Relaxed structures: GaAlN2

Hydrostatic pressure was applied to GaAlN2. The atoms and the lattice relaxed at each pressure.

GaAlN2 (R-3m), at 3 GPa, relaxed in PBEsol (VASP):
{"group": "R-3m", "cell": {"a": 2.914, "c": 14.275}, "sites": [["Al", "3b", 0, 0, 0.5], ["Ga", "3a", 0, 0, 0], ["N", "6c", 0, 0, 0.2465]]}

GaAlN2 (R-3m), at 3 GPa, relaxed in LDA (Quantum ESPRESSO):
{"group": "R-3m", "cell": {"a": 2.893, "c": 14.172}, "sites": [["Al", "3b", 0, 0, 0.5], ["Ga", "3a", 0, 0, 0], ["N", "6c", 0, 0, 0.2466]]}

GaAlN2 (R-3m), at 3 GPa, relaxed in PBE (CP2K):
{"group": "R-3m", "cell": {"a": 2.943, "c": 14.43}, "sites": [["Al", "3b", 0, 0, 0.5], ["Ga", "3a", 0, 0, 0], ["N", "6c", 0, 0, 0.2459]]}

GaAlN2 (R-3m), at 6 GPa, relaxed in PBEsol (VASP):
{"group": "R-3m", "cell": {"a": 2.903, "c": 14.222}, "sites": [["Al", "3b", 0, 0, 0.5], ["Ga", "3a", 0, 0, 0], ["N", "6c", 0, 0, 0.2465]]}

GaAlN2 (R-3m), at 6 GPa, relaxed in LDA (Quantum ESPRESSO):
{"group": "R-3m", "cell": {"a": 2.883, "c": 14.122}, "sites": [["Al", "3b", 0, 0, 0.5], ["Ga", "3a", 0, 0, 0], ["N", "6c", 0, 0, 0.2466]]}

GaAlN2 (R-3m), at 6 GPa, relaxed in PBE (CP2K):
{"group": "R-3m", "cell": {"a": 2.931, "c": 14.371}, "sites": [["Al", "3b", 0, 0, 0.5], ["Ga", "3a", 0, 0, 0], ["N", "6c", 0, 0, 0.2459]]}

GaAlN2 (R-3m), at 12 GPa, relaxed in PBEsol (VASP):
{"group": "R-3m", "cell": {"a": 2.883, "c": 14.122}, "sites": [["Al", "3b", 0, 0, 0.5], ["Ga", "3a", 0, 0, 0], ["N", "6c", 0, 0, 0.2465]]}

GaAlN2 (R-3m), at 12 GPa, relaxed in LDA (Quantum ESPRESSO):
{"group": "R-3m", "cell": {"a": 2.864, "c": 14.029}, "sites": [["Al", "3b", 0, 0, 0.5], ["Ga", "3a", 0, 0, 0], ["N", "6c", 0, 0, 0.2466]]}

GaAlN2 (R-3m), at 12 GPa, relaxed in PBE (CP2K):
{"group": "R-3m", "cell": {"a": 2.909, "c": 14.263}, "sites": [["Al", "3b", 0, 0, 0.5], ["Ga", "3a", 0, 0, 0], ["N", "6c", 0, 0, 0.2459]]}
